Relaxed structures: Sb6S2Se3Te4

One point defect at a time was put into Sb6S2Se3Te4: Sb-on-S antisite (site 1 of 2); Se vacancy (site 2 of 3). The perfect cell has 30 atoms. Its lattice was held, and the atoms relaxed.

Sb6S2Se3Te4 (P1), relaxed in rev-vdW-DF2 (VASP):
30
Lattice="0 8.2819 0 2.2937 0 -9.7585 -10.7242 -2.0705 -0.0941" pbc="T T T"
Te -4.835 -0.002 -9.791
Te -4.835 4.139 -9.791
Sb 1.083 2.071 -8.122
Sb 1.083 6.212 -8.122
Sb -2.324 -0.002 -8.028
Sb -2.324 4.139 -8.028
Sb -6.148 2.071 -7.822
Sb -6.148 6.212 -7.822
Se 0.019 -0.001 -6.509
Se 0.019 4.14 -6.509
Te -3.62 2.069 -6.26
Te -3.62 6.21 -6.26
Te -7.423 -0.001 -6.123
Te -7.423 4.14 -6.123
Te -1.2 2.076 -3.637
Te -1.2 6.217 -3.637
Se -4.708 0.001 -3.507
Se -4.708 4.142 -3.507
Se -8.353 2.069 -3.358
Se -8.353 6.21 -3.358
Sb -5.898 2.068 -1.97
Sb -5.898 6.209 -1.97
Sb -9.588 -0.004 -1.855
Sb -2.423 0.005 -1.855
Sb -9.588 4.136 -1.855
Sb -2.423 4.146 -1.855
S -0.046 0.001 -0.067
S -3.548 2.072 -0.062
S -0.046 4.142 -0.067
S -3.548 6.213 -0.062

A neutral Sb-on-S antisite (site 1 of 2) in Sb6S2Se3Te4 (P1), 30-atom cell, relaxed in rev-vdW-DF2 (VASP):
30
Lattice="0 8.2819 0 2.2937 0 -9.7585 -10.7242 -2.0705 -0.0941" pbc="T T T"
Te -4.788 4.133 -9.818
S -1.232 6.222 -9.774
Sb -2.33 -0.004 -8.034
Sb 1.017 2.116 -8.002
Sb 1.012 6.187 -7.98
Sb -6.159 2.074 -7.885
Sb -2.33 4.147 -7.928
Sb -6.154 6.206 -7.85
Se -0.009 0.008 -6.441
Te -3.666 2.05 -6.266
Se -0.111 4.123 -6.285
Te -3.553 6.235 -6.216
Te -7.397 0.002 -6.136
Te -7.372 4.14 -6.118
Se -4.813 -0.02 -3.648
Te -1.25 2.07 -3.613
Te -1.196 6.208 -3.605
Se -8.205 2.096 -3.538
Se -4.661 4.158 -3.548
Se -8.343 6.195 -3.418
Sb -5.899 2.058 -2.098
Sb -5.908 6.222 -2.061
Sb -9.57 0.046 -1.919
Sb -9.535 4.103 -1.899
Sb -2.464 -0.005 -1.835
Sb -2.413 4.138 -1.79
Te -7.118 -0.002 -0.07
S -0.038 4.13 -0.093
Sb -0.019 0.004 -0.035
S -3.52 2.064 -0.034

A neutral Se vacancy (site 2 of 3) in Sb6S2Se3Te4 (P1), 30-atom cell, relaxed in rev-vdW-DF2 (VASP):
29
Lattice="0 8.2819 0 2.2937 0 -9.7585 -10.7242 -2.0705 -0.0941" pbc="T T T"
Te -4.863 4.128 -9.788
Te -4.73 0.017 -9.724
S 2.208 3.926 -9.677
Sb 1.094 2.152 -8.241
Sb -2.058 -0.201 -8.015
Sb -2.362 4.049 -8.018
Sb 0.833 6.382 -7.981
Sb -6.17 6.214 -7.832
Sb -6.123 2.092 -7.738
Se 0.001 4.218 -6.546
Te -3.573 6.191 -6.31
Te -7.469 -0.001 -6.15
Te -3.559 1.999 -6.24
Te -7.491 4.188 -6.125
Te -1.174 6.266 -3.71
Te -1.136 2.064 -3.636
Se -4.736 -0.014 -3.513
Se -4.704 4.15 -3.536
Se -8.391 2.098 -3.327
Se -8.36 6.17 -3.328
Sb -5.888 2.076 -1.967
Sb -2.461 4.104 -1.961
Sb -2.421 0.022 -1.914
Sb -9.571 4.176 -1.941
Sb -5.893 6.211 -1.926
Sb -9.568 -0.009 -1.7
S -3.553 2.111 -0.214
S -0.049 0.111 -0.054
S -3.586 6.209 -0.08
